Crystal record: KInAg2F4 (Pm)

KInAg2F4 was derived from KTl3F4 (Pm) by replacing 33.3% of the Tl by In in an ordered pattern, then replacing Tl by Ag.

We optimised the atoms and lattice with plane-wave PBEsol in our DFT code, keeping the symmetry. For comparison we relaxed it with the machine-learned potential PET-MAD-S 1.6 and r2SCAN (our DFT code).

Computing times, on virtual CPUs of a shared AMD EPYC server
Method | k-points | One run
PBEsol (our DFT code) | 4×5×4 | 26 s on 1 CPU
r2SCAN (our DFT code) | 4×5×4 | 27 s on 1 CPU
TASK (VASP) | 4×5×4 | not given
HSE06 (our DFT code) | 3×3×2 | 34 s on 1 CPU
PET-MAD-S 1.6 | n/a | under 1 s on 1 CPU
One run is the wall time to compute the 8-atom cell from scratch, at fixed geometry with those k-points, plus any analysis of its bands, orbitals and charges, which differs between methods.

An atom moved by 1.2 Å as the cell relaxed, so its bonds may not be those that it was built with. The cell's proportions changed by 65% as it relaxed.

The crystal is monoclinic, Pm (No. 6), with a = 5.799 Å, b = 3.492 Å, c = 6.464 Å, β = 95.7°. Its sites are F 1a (0.109, 0, 0.522), 1a (0.588, 0, 0.150), 1b (0.124, 1/2, 0.883), 1b (0.315, 1/2, 0.310); K 1a (0.013, 0, 0.119); In 1a (0.480, 0, 0.461); Ag 1b (0.483, 1/2, 0.822), 1b (0.850, 1/2, 0.612). K has 6 F at 2.45 to 2.68 Å.

At 0 K, PBEsol finds it unstable against strain.

Property | PBEsol | PET-MAD-S 1.6 | r2SCAN
Formation energy (eV/atom) | −1.638 | −1.867 | −1.868
Volume per atom (Å³) | 16.28 | 16.40 | 16.42
Highest TO phonon at Γ (cm⁻¹) | 356 | 365 | 362

It has no band gap in PBEsol. TASK in the program GPAW has no result, as it didn't converge within the allowed steps. The hybrid LC-ωPBE in the program VASP has no result, as it failed a test of convergence.